Relaxed structures: Zn4SSeTe2

In Zn4SSeTe2, a fraction x of the Te atoms was replaced by Po. Every composition used one cell of 8 atoms with 2 of these sites, and the atoms and the lattice relaxed.

Zn4SSeTe2 (I-42m), relaxed in LDA (SIESTA):
{"group": "I-42m", "cell": {"a": 5.785, "c": 11.531}, "sites": [["S", "2b", 0, 0, 0.5], ["Se", "2a", 0, 0, 0], ["Te", "4d", 0, 0.5, 0.25], ["Zn", "8i", 0.2404, 0.2404, 0.6121]]}

Zn4SSePoTe (I-4), relaxed in r2SCAN (VASP):
{"group": "I-4", "cell": {"a": 5.882, "c": 11.705}, "sites": [["Po", "2d", 0, 0.5, 0.75], ["S", "2b", 0, 0, 0.5], ["Se", "2a", 0, 0, 0], ["Te", "2c", 0, 0.5, 0.25], ["Zn", "8g", 0.236, 0.7539, 0.3893]]}

Zn4SSePoTe (I-4), relaxed in LDA (SIESTA):
{"group": "I-4", "cell": {"a": 5.836, "c": 11.649}, "sites": [["Po", "2d", 0, 0.5, 0.75], ["S", "2b", 0, 0, 0.5], ["Se", "2a", 0, 0, 0], ["Te", "2c", 0, 0.5, 0.25], ["Zn", "8g", 0.2346, 0.7544, 0.3902]]}

Zn4SSePo2 (I-42m), relaxed in r2SCAN (VASP):
{"group": "I-42m", "cell": {"a": 5.93, "c": 11.822}, "sites": [["Po", "4d", 0, 0.5, 0.25], ["S", "2b", 0, 0, 0.5], ["Se", "2a", 0, 0, 0], ["Zn", "8i", 0.2409, 0.2409, 0.6082]]}

Zn4SSePo2 (I-42m), relaxed in LDA (SIESTA):
{"group": "I-42m", "cell": {"a": 5.881, "c": 11.795}, "sites": [["Po", "4d", 0, 0.5, 0.25], ["S", "2b", 0, 0, 0.5], ["Se", "2a", 0, 0, 0], ["Zn", "8i", 0.24, 0.24, 0.6075]]}
